Computed properties of WHfSSe2Te (P3m1)

WHfSSe2Te was modelled from WMoSSe2Te (P3m1) by replacing Mo by Hf.

Method
VASP relaxed the cell in rev-vdW-DF2, with PBE PAW potentials (S, Se, Te, Hf_pv, W_sv), a 500 eV cutoff, Gaussian smearing of 0.1 eV. That geometry also served for the hybrid HSE06 (VASP). A copy was also relaxed with r2SCAN+rVV10 (VASP).

Computing times, on virtual CPUs of a shared AMD EPYC server
Method | k-points | One run
rev-vdW-DF2 (VASP) | 11×11×1 | 11 min on 8 CPUs
r2SCAN+rVV10 (VASP) | 11×11×1 | 6.5 min on 12 CPUs
SCAN+rVV10 (VASP) | 11×11×1 | 17 min on 4 CPUs
HSEsol (VASP) | 6×6×1 | 8.5 min on 16 CPUs
HSE06 (VASP) | 10×10×1 | 15 min on 16 CPUs
One run is the wall time to compute the 12-atom cell from scratch, at fixed geometry with those k-points, plus any analysis of its bands, orbitals and charges, which differs between methods. HSE06 (VASP) takes its exact exchange from every second k-point along each axis.

The formation energy's elemental references include the S8 molecule. HSE06 tends to make a metal's bands too wide and its moments too large, so a GGA is often nearer to measurement. The density of states is a broadened average over interpolated bands, and can be 20% or more from the value at the Fermi level itself.

Properties
Formation energy (eV/atom): rev-vdW-DF2 gives −0.791, r2SCAN+rVV10 gives −0.885
Volume per atom (Å³): rev-vdW-DF2 gives 23.06, r2SCAN+rVV10 gives 23.35
Density of states within 0.4 eV of E_F (states/eV per atom): rev-vdW-DF2 gives 0.31, HSE06 gives 0.17, r2SCAN+rVV10 gives 0.24

It has no band gap in rev-vdW-DF2, and the states at the Fermi level are mainly Hf d and W d. It has none in HSE06 either.

Structure
data_WHfSSe2Te
_symmetry_space_group_name_H-M 'P3m1'
_symmetry_Int_Tables_number 156
_cell_length_a 3.497
_cell_length_b 3.497
_cell_length_c 26.133
_cell_angle_alpha 90
_cell_angle_beta 90
_cell_angle_gamma 120
loop_
_atom_site_label
_atom_site_fract_x
_atom_site_fract_y
_atom_site_fract_z
S1 0 0 0.6998
S2 0 0 0.82
Se1 0.3333 0.6667 0.0603
Se2 0.3333 0.6667 0.45
Se3 0.3333 0.6667 0.5818
Se4 0.3333 0.6667 0.9363
Hf1 0 0 0.5163
Hf2 0.3333 0.6667 0.7596
Te1 0 0 0.185
Te2 0 0 0.3258
W1 0 0 0.9984
W2 0.3333 0.6667 0.2553